Relaxed structures: Ga4NAs2Sb

In Ga4NAs2Sb at 0.5 GPa, every Ga atom was replaced by B, Al or In. Each began in the structure of Ga4NAs2Sb, and the atoms and the lattice relaxed at 0.5 GPa within its symmetry.

Ga4NAs2Sb (I-42m), at 0.5 GPa, relaxed in r2SCAN (our DFT code):
{"group": "I-42m", "cell": {"a": 5.509, "c": 10.7}, "sites": [["As", "4d", 0, 0.5, 0.25], ["Ga", "8i", 0.2013, 0.2013, 0.3842], ["N", "2b", 0, 0, 0.5], ["Sb", "2a", 0, 0, 0]]}

Ga4NAs2Sb (I-42m), at 0.5 GPa, relaxed in LDA (CP2K):
{"group": "I-42m", "cell": {"a": 5.462, "c": 10.604}, "sites": [["As", "4d", 0, 0.5, 0.25], ["Ga", "8i", 0.2014, 0.2014, 0.384], ["N", "2b", 0, 0, 0.5], ["Sb", "2a", 0, 0, 0]]}

B4NAs2Sb (I-42m), at 0.5 GPa, relaxed in r2SCAN (our DFT code):
{"group": "I-42m", "cell": {"a": 4.653, "c": 8.979}, "sites": [["As", "4d", 0, 0.5, 0.25], ["B", "8i", 0.1905, 0.1905, 0.3854], ["N", "2b", 0, 0, 0.5], ["Sb", "2a", 0, 0, 0]]}

B4NAs2Sb (I-42m), at 0.5 GPa, relaxed in PBEsol (our DFT code):
{"group": "I-42m", "cell": {"a": 4.633, "c": 8.926}, "sites": [["As", "4d", 0, 0.5, 0.25], ["B", "8i", 0.1886, 0.1886, 0.3856], ["N", "2b", 0, 0, 0.5], ["Sb", "2a", 0, 0, 0]]}

Al4NAs2Sb (I-42m), at 0.5 GPa, relaxed in r2SCAN (our DFT code):
{"group": "I-42m", "cell": {"a": 5.492, "c": 10.589}, "sites": [["Al", "8i", 0.1971, 0.1971, 0.3861], ["As", "4d", 0, 0.5, 0.25], ["N", "2b", 0, 0, 0.5], ["Sb", "2a", 0, 0, 0]]}

Al4NAs2Sb (I-42m), at 0.5 GPa, relaxed in PBEsol (our DFT code):
{"group": "I-42m", "cell": {"a": 5.494, "c": 10.524}, "sites": [["Al", "8i", 0.1963, 0.1963, 0.3861], ["As", "4d", 0, 0.5, 0.25], ["N", "2b", 0, 0, 0.5], ["Sb", "2a", 0, 0, 0]]}

In4NAs2Sb (I-42m), at 0.5 GPa, relaxed in r2SCAN (our DFT code):
{"group": "I-42m", "cell": {"a": 5.958, "c": 11.58}, "sites": [["As", "4d", 0, 0.5, 0.25], ["In", "8i", 0.2062, 0.2062, 0.3834], ["N", "2b", 0, 0, 0.5], ["Sb", "2a", 0, 0, 0]]}

In4NAs2Sb (I-42m), at 0.5 GPa, relaxed in PBEsol (our DFT code):
{"group": "I-42m", "cell": {"a": 5.94, "c": 11.496}, "sites": [["As", "4d", 0, 0.5, 0.25], ["In", "8i", 0.2058, 0.2058, 0.3834], ["N", "2b", 0, 0, 0.5], ["Sb", "2a", 0, 0, 0]]}

In4NAs2Sb (I-42m), at 0.5 GPa, relaxed in LDA (CP2K):
{"group": "I-42m", "cell": {"a": 5.895, "c": 11.457}, "sites": [["As", "4d", 0, 0.5, 0.25], ["In", "8i", 0.2065, 0.2065, 0.3833], ["N", "2b", 0, 0, 0.5], ["Sb", "2a", 0, 0, 0]]}
